AgCdVSO3 (P1)

This crystal was modelled from AgZnVO4 (I-4) by replacing 25% of the O by S in an ordered pattern, then replacing Zn by Cd.

How was it computed?
Our DFT code relaxed the cell in PBEsol, with our DFT code's soft PAW datasets, plane waves to 420 eV, Gaussian smearing of 0.1 eV. That geometry also served for TASK (VASP). A copy was also relaxed with the hybrid HSE06 (our DFT code).

Computing times, on virtual CPUs of a shared AMD EPYC server
Method | k-points | One run
PBEsol (our DFT code) | 8×8×9 | 4.5 min on 1 CPU
TASK (VASP) | 8×8×9 | not given
r2SCAN (our DFT code) | 8×8×9 | 2.6 min on 1 CPU
r2SCANh (our DFT code) | 3×3×3 | 75 s on 1 CPU
HSE06 (our DFT code) | 8×8×9 | 2.2 min on 8 CPUs
HSE06 (VASP) | 3×3×3 | not given
One run is the wall time to compute the 7-atom cell from scratch, at fixed geometry with those k-points, plus any analysis of its bands, orbitals and charges, which differs between methods. Semilocal runs correct the energies, forces and stresses of r2SCANh (our DFT code) and HSE06 (VASP) for a coarse k-mesh, and a single run's time leaves them out.

The cell's proportions changed by 23% as it relaxed. The formation energy's elemental references include the S8 molecule. TASK is a meta-GGA for band gaps, whose exchange depends strongly on the kinetic energy density, with LDA correlation.

What does the calculation predict?
Method | Band gap (eV) | Formation energy (eV/atom) | Volume per atom (Å³) | Harmonic-mean electron mass (m_e)
PBEsol | 1.73 | −1.294 | 17.32 | n/a
HSE06 | 3.07 | −1.391 | 19.13 | n/a
TASK | 2.21 | n/a | n/a | 1.838

In PBEsol the gap is indirect; the valence edge is mainly O p and Ag d; the conduction edge is mainly V d. The machine-learned potential MACE-MPA-0 has no result, as it relaxes the crystal to another structure.

What is known of its stability?
At 0 K, PBEsol finds no imaginary vibration at the zone centre.

Where are the atoms?
data_AgCdVSO3
_symmetry_space_group_name_H-M 'P1'
_symmetry_Int_Tables_number 1
_cell_length_a 5.102
_cell_length_b 5.354
_cell_length_c 5.37
_cell_angle_alpha 111.14
_cell_angle_beta 97.46
_cell_angle_gamma 111.62
loop_
_atom_site_label
_atom_site_fract_x
_atom_site_fract_y
_atom_site_fract_z
S1 0.6183 0.6504 0.1196
O1 0.9288 0.2829 0.7777
O2 0.2185 0.7955 0.7072
O3 0.3152 0.2982 0.4576
V1 0.246 0.5019 0.7411
Cd1 0.4792 0.9805 0.4634
Ag1 0.9441 0.9905 0.9833